Relaxed structures: Li2NbBiO6

In Li2NbBiO6, every Nb atom was replaced by P, V, As or Sb. Each began in the structure of Li2NbBiO6, and the atoms and the lattice relaxed within its symmetry.

Li2VBiO6 (R3), relaxed in PBEsol:
{"group": "R3", "cell": {"a": 5.207, "c": 14.088}, "sites": [["Bi", "3a", 0, 0, 0.1383], ["Li", "3a", 0, 0, 0.3642], ["Li", "3a", 0, 0, 0.6501], ["O", "9b", 0.0084, 0.3914, 0.577], ["O", "9b", 0.0568, 0.6755, 0.42], ["V", "3a", 0, 0, 0.8564]]}

Li2SbBiO6 (R3), relaxed in PBEsol:
{"group": "R3", "cell": {"a": 5.349, "c": 14.435}, "sites": [["Bi", "3a", 0, 0, 0.8461], ["Li", "3a", 0, 0, 0.368], ["Li", "3a", 0, 0, 0.6305], ["O", "9b", 0.0041, 0.3686, 0.4208], ["O", "9b", 0.0409, 0.6731, 0.9122], ["Sb", "3a", 0, 0, 0.1565]]}

Li2VBiO6 (R3), held on the lattice of Li2NbBiO6, relaxed in PBEsol:
{"group": "R3", "cell": {"a": 5.345, "c": 14.314}, "sites": [["Bi", "3a", 0, 0, 0.86], ["Li", "3a", 0, 0, 0.3467], ["Li", "3a", 0, 0, 0.627], ["O", "9b", 0.0537, 0.6686, 0.9136], ["O", "9b", 0.0667, 0.3465, 0.7598], ["V", "3a", 0, 0, 0.146]]}
